Computed properties of Sr2ZrPbO6 (C2/m)

This crystal was derived from Sr2RuSnO6 (C2/m; itself made from SrRuO3 by substitution) by replacing Ru by Zr, then replacing Sn by Pb.

PBE: plane-wave DFT (GPAW), gave the structure
HSE06@PBE: hybrid DFT (GPAW), at the PBE geometry
SevenNet-0: machine-learned potential, relaxed for itself
r2SCAN+rVV10: meta-GGA DFT (VASP), at the PBE geometry

Computing times, on virtual CPUs of a shared server
Method | k-points | One run
PBE (GPAW) | 6×6×6 | 4.8 min on 6 CPUs
r2SCAN+rVV10 (VASP) | 6×6×6 | not given
HSE06@PBE (GPAW) | 4×4×4 | 9.1 min on 8 CPUs
SevenNet-0 | n/a | under 1 s on 1 CPU
One run is the wall time to compute the 10-atom cell from scratch, at fixed geometry with those k-points, plus any analysis of its bands, orbitals and charges, which differs between methods.

Spin-orbit coupling is left out of the properties listed below, though the crystal holds Pb.

Property | Method and value
Band gap (eV) | PBE gives 2.05, HSE06@PBE gives 3.55, r2SCAN+rVV10 gives 2.35
Formation energy (eV/atom) | PBE gives −2.503, SevenNet-0 gives −2.505
Volume per atom (Å³) | PBE gives 14.63, SevenNet-0 gives 14.86
Bulk modulus (GPa) | SevenNet-0 gives 124
Harmonic-mean electron mass (m_e) | PBE gives 0.385, r2SCAN+rVV10 gives 0.381

In PBE the gap is direct; the valence edge is mainly O p; the conduction edge is mainly Pb s, Zr d and O p.

At 0 K, SevenNet-0 finds it unstable, with imaginary vibration in a supercell of 80 atoms (down to 77i cm⁻¹).

The crystal is monoclinic, C2/m (No. 12), with a = 10.212 Å, b = 5.923 Å, c = 5.934 Å, β = 125.4°. Its sites are O 8j (0.0508, 0.245, 0.307), 4i (0.7561, 0, 0.166); Sr 4i (0.2502, 0, 0.264); Zr 2c (0, 0, 1/2); Pb 2b (0, 1/2, 0). Sr has 5 O at 2.51 to 2.63 Å; Zr has 6 O at 2.09 to 2.10 Å; Pb has 6 O at 2.18 to 2.20 Å.